Relaxed structures: GeS

In GeS, every S atom was replaced by Se or Te. Each began in the structure of GeS, and the atoms and the lattice relaxed within its symmetry.

GeS (P3m1), relaxed in rVV10 (our DFT code):
{"group": "P3m1", "cell": {"a": 3.602, "c": 4.294}, "sites": [["Ge", "1a", 0, 0, 0.9795], ["S", "1b", "1/3", "2/3", 0.2953]]}

GeS (P3m1), relaxed in optB86b-vdW (VASP):
{"group": "P3m1", "cell": {"a": 3.535, "c": 4.302}, "sites": [["Ge", "1a", 0, 0, 0.9772], ["S", "1b", "1/3", "2/3", 0.2976]]}

GeS (P3m1), relaxed in LDA (CP2K):
{"group": "P3m1", "cell": {"a": 3.438, "c": 4.065}, "sites": [["Ge", "1a", 0, 0, 0.9699], ["S", "1b", "1/3", "2/3", 0.3049]]}

GeSe (P3m1), relaxed in rVV10 (our DFT code):
{"group": "P3m1", "cell": {"a": 3.796, "c": 4.343}, "sites": [["Ge", "1a", 0, 0, 0.9715], ["Se", "1b", "1/3", "2/3", 0.3033]]}

GeSe (P3m1), relaxed in LDA (CP2K):
{"group": "P3m1", "cell": {"a": 3.62, "c": 4.148}, "sites": [["Ge", "1a", 0, 0, 0.9634], ["Se", "1b", "1/3", "2/3", 0.3114]]}

GeTe (P3m1), relaxed in rVV10 (our DFT code):
{"group": "P3m1", "cell": {"a": 4.06, "c": 4.509}, "sites": [["Ge", "1a", 0, 0, 0.9639], ["Te", "1b", "1/3", "2/3", 0.3109]]}

GeTe (P3m1), relaxed in optB86b-vdW (VASP):
{"group": "P3m1", "cell": {"a": 3.98, "c": 4.41}, "sites": [["Ge", "1a", 0, 0, 0.957], ["Te", "1b", "1/3", "2/3", 0.3178]]}

GeTe (P3m1), relaxed in LDA (CP2K):
{"group": "P3m1", "cell": {"a": 3.896, "c": 4.305}, "sites": [["Ge", "1a", 0, 0, 0.9554], ["Te", "1b", "1/3", "2/3", 0.3194]]}

GeSe (P3m1), held on the lattice of GeS, relaxed in rVV10 (our DFT code):
{"group": "P3m1", "cell": {"a": 3.604, "c": 4.292}, "sites": [["Ge", "1a", 0, 0, 0.9627], ["Se", "1b", "1/3", "2/3", 0.3121]]}

GeSe (P3m1), held on the lattice of GeS, relaxed in LDA (CP2K):
{"group": "P3m1", "cell": {"a": 3.438, "c": 4.066}, "sites": [["Ge", "1a", 0, 0, 0.9532], ["Se", "1b", "1/3", "2/3", 0.3216]]}
